Relaxed structures: HfZrSe2Te2

One point defect at a time was put into HfZrSe2Te2: Te-on-Se antisite (site 2 of 4); Zr vacancy (site 1 of 2); Hf vacancy (next to 6 Te). The perfect cell has 48 atoms. Its lattice was held, and the atoms relaxed.

HfZrSe2Te2 (P3m1), relaxed in rVV10:
{"group": "P3m1", "cell": {"a": 3.896, "c": 26.076}, "sites": [["Hf", "1a", 0, 0, 0.2436], ["Hf", "1a", 0, 0, 0.4937], ["Se", "1b", "1/3", "2/3", 0.0693], ["Se", "1b", "1/3", "2/3", 0.303], ["Se", "1b", "1/3", "2/3", 0.8193], ["Se", "1c", "2/3", "1/3", 0.1845], ["Te", "1b", "1/3", "2/3", 0.5639], ["Te", "1c", "2/3", "1/3", 0.4234], ["Te", "1c", "2/3", "1/3", 0.6882], ["Te", "1c", "2/3", "1/3", 0.9384], ["Zr", "1a", 0, 0, 0.0115], ["Zr", "1a", 0, 0, 0.7612]]}

A neutral Te-on-Se antisite (site 2 of 4) in HfZrSe2Te2 (P3m1), 48-atom cell, relaxed in rVV10:
{"group": "P3m1", "cell": {"a": 7.793, "c": 26.076}, "sites": [["Hf", "1b", "1/3", "2/3", 0.5036], ["Hf", "1b", "1/3", "2/3", 0.7581], ["Hf", "3d", 0.3334, 0.1667, 0.5049], ["Hf", "3d", 0.3382, 0.1691, 0.7591], ["Se", "1a", 0, 0, 0.1803], ["Se", "1a", 0, 0, 0.9316], ["Se", "1c", "2/3", "1/3", 0.8186], ["Se", "3d", 0, 0.5, 0.699], ["Se", "3d", 0.0001, 0.5001, 0.9316], ["Se", "3d", 0.0002, 0.5001, 0.1804], ["Se", "3d", 0.1661, 0.3323, 0.8171], ["Te", "1a", 0, 0, 0.4348], ["Te", "1a", 0, 0, 0.689], ["Te", "1c", "2/3", "1/3", 0.0623], ["Te", "1c", "2/3", "1/3", 0.3112], ["Te", "1c", "2/3", "1/3", 0.5755], ["Te", "3d", 0.1666, 0.3332, 0.3114], ["Te", "3d", "1/6", 0.3333, 0.0623], ["Te", "3d", 0.1679, 0.3358, 0.5746], ["Te", "3d", 0.5007, 0.0014, 0.4342], ["Zr", "1b", "1/3", "2/3", 0.2385], ["Zr", "1b", "1/3", "2/3", 0.9894], ["Zr", "3d", 0.3333, 0.1666, 0.9894], ["Zr", "3d", 0.3334, 0.1667, 0.2384]]}

A neutral Te-on-Se antisite (site 2 of 4) in HfZrSe2Te2 (P3m1), 48-atom cell, relaxed in r2SCAN+D3(BJ):
{"group": "P3m1", "cell": {"a": 7.735, "c": 25.984}, "sites": [["Hf", "1b", "1/3", "2/3", 0.5032], ["Hf", "1b", "1/3", "2/3", 0.7581], ["Hf", "3d", 0.3335, 0.1667, 0.5042], ["Hf", "3d", 0.3381, 0.169, 0.7589], ["Se", "1a", 0, 0, 0.1818], ["Se", "1a", 0, 0, 0.9331], ["Se", "1c", "2/3", "1/3", 0.8172], ["Se", "3d", 0.0001, 0.5, 0.9331], ["Se", "3d", 0.0001, 0.5001, 0.1818], ["Se", "3d", 0.0001, 0.5001, 0.7002], ["Se", "3d", 0.166, 0.3321, 0.8158], ["Te", "1a", 0, 0, 0.4355], ["Te", "1a", 0, 0, 0.6898], ["Te", "1c", "2/3", "1/3", 0.0616], ["Te", "1c", "2/3", "1/3", 0.3103], ["Te", "1c", "2/3", "1/3", 0.5734], ["Te", "3d", 0.1666, 0.3332, 0.3104], ["Te", "3d", 0.1667, 0.3333, 0.0616], ["Te", "3d", 0.1676, 0.3352, 0.5726], ["Te", "3d", 0.5005, 0.0011, 0.4351], ["Zr", "1b", "1/3", "2/3", 0.2389], ["Zr", "1b", "1/3", "2/3", 0.99], ["Zr", "3d", 0.3333, 0.1666, 0.9899], ["Zr", "3d", 0.3333, 0.1667, 0.2388]]}

A neutral Zr vacancy (site 1 of 2) in HfZrSe2Te2 (P3m1), 48-atom cell, relaxed in rVV10 (doubtful: the cell, or its vacuum, may be too small for this result):
{"group": "P3m1", "cell": {"a": 7.793, "c": 26.076}, "sites": [["Hf", "1a", 0, 0, 0.5077], ["Hf", "1a", 0, 0, 0.7557], ["Hf", "3d", 0.0006, 0.5003, 0.7563], ["Hf", "3d", 0.5, 0, 0.5076], ["Se", "1b", "1/3", "2/3", 0.8152], ["Se", "1c", "2/3", "1/3", 0.1855], ["Se", "1c", "2/3", "1/3", 0.6967], ["Se", "1c", "2/3", "1/3", 0.9252], ["Se", "3d", 0.1578, 0.3157, 0.9318], ["Se", "3d", 0.1669, 0.3339, 0.6964], ["Se", "3d", 0.1671, 0.3343, 0.1827], ["Se", "3d", 0.3323, 0.1662, 0.8146], ["Te", "1b", "1/3", "2/3", 0.0573], ["Te", "1b", "1/3", "2/3", 0.3146], ["Te", "1b", "1/3", "2/3", 0.5778], ["Te", "1c", "2/3", "1/3", 0.4372], ["Te", "3d", 0.1666, 0.3332, 0.4374], ["Te", "3d", 0.3319, 0.166, 0.314], ["Te", "3d", 0.3335, 0.1667, 0.5778], ["Te", "3d", 0.3939, 0.197, 0.0612], ["Zr", "1a", 0, 0, 0.2402], ["Zr", "3d", 0.0009, 0.5005, 0.2414], ["Zr", "3d", 0.0108, 0.5054, 0.9782]]}

A neutral Zr vacancy (site 1 of 2) in HfZrSe2Te2 (P3m1), 48-atom cell, relaxed in r2SCAN+D3(BJ) (doubtful: the cell, or its vacuum, may be too small for this result):
{"group": "P3m1", "cell": {"a": 7.735, "c": 25.984}, "sites": [["Hf", "1b", "1/3", "2/3", 0.5074], ["Hf", "1b", "1/3", "2/3", 0.7552], ["Hf", "3d", 0.3333, 0.1667, 0.5073], ["Hf", "3d", 0.3338, 0.1669, 0.7555], ["Se", "1a", 0, 0, 0.1875], ["Se", "1a", 0, 0, 0.6973], ["Se", "1a", 0, 0, 0.9258], ["Se", "1c", "2/3", "1/3", 0.8133], ["Se", "3d", 0.0176, 0.5088, 0.9325], ["Se", "3d", 0.1671, 0.3341, 0.8128], ["Se", "3d", 0.5002, 0.0004, 0.6971], ["Se", "3d", 0.5005, 0.0011, 0.1851], ["Te", "1a", 0, 0, 0.4384], ["Te", "1c", "2/3", "1/3", 0.0554], ["Te", "1c", "2/3", "1/3", 0.3145], ["Te", "1c", "2/3", "1/3", 0.5761], ["Te", "3d", 0.0001, 0.5001, 0.4385], ["Te", "3d", 0.1319, 0.2637, 0.0605], ["Te", "3d", 0.1666, 0.3332, 0.5761], ["Te", "3d", 0.1674, 0.3347, 0.314], ["Zr", "1b", "1/3", "2/3", 0.2417], ["Zr", "3d", 0.334, 0.167, 0.2428], ["Zr", "3d", 0.345, 0.1725, 0.9775]]}

A neutral Hf vacancy (next to 6 Te) in HfZrSe2Te2 (P3m1), 48-atom cell, relaxed in rVV10 (doubtful: the cell, or its vacuum, may be too small for this result):
47
Lattice="3.8964 -6.7488 0 3.8964 6.7488 0 0 0 26.076" pbc="T T T"
Te 3.896 -4.496 1.623
Te 1.949 -1.123 1.623
Te 5.843 -1.123 1.623
Te 3.896 2.252 1.622
Se 3.941 -2.273 4.727
Se 1.993 1.107 4.72
Se 5.884 1.104 4.716
Se 3.936 4.473 4.72
Zr 1.988 -3.398 6.232
Zr 0.043 -0.022 6.226
Zr 3.938 -0.019 6.232
Zr 1.993 3.351 6.246
Te 3.936 -4.527 8.133
Te 1.99 -1.146 8.122
Te 5.891 -1.141 8.133
Te 3.943 2.225 8.163
Te 3.917 -2.259 11.261
Te 1.925 1.029 11.319
Te 3.97 4.571 11.319
Te 6.017 1.028 11.481
Hf 2.042 3.323 12.92
Hf 1.959 -3.378 13.12
Hf 3.907 -0.003 13.12
Te 1.726 -0.994 14.75
Te 3.954 2.219 14.956
Te 4.076 -4.096 15.066
Te 5.588 -1.478 15.066
Se 3.829 -2.208 18.249
Se 1.905 1.157 18.205
Se 5.793 1.157 18.2
Se 3.849 4.524 18.205
Hf 7.745 0.03 19.741
Hf 5.792 -3.342 19.756
Hf 3.845 0.036 19.764
Hf 5.789 3.405 19.764
Se 3.847 -4.476 21.295
Se 1.889 -1.088 21.3
Se 5.802 -1.09 21.295
Se 3.843 2.283 21.308
Se 3.894 -2.246 24.288
Se 1.945 1.128 24.29
Se 5.843 1.128 24.29
Se 3.894 4.504 24.29
Zr 3.894 -6.745 25.796
Zr 1.946 -3.371 25.794
Zr 5.843 -3.371 25.795
Zr 3.894 0.003 25.794
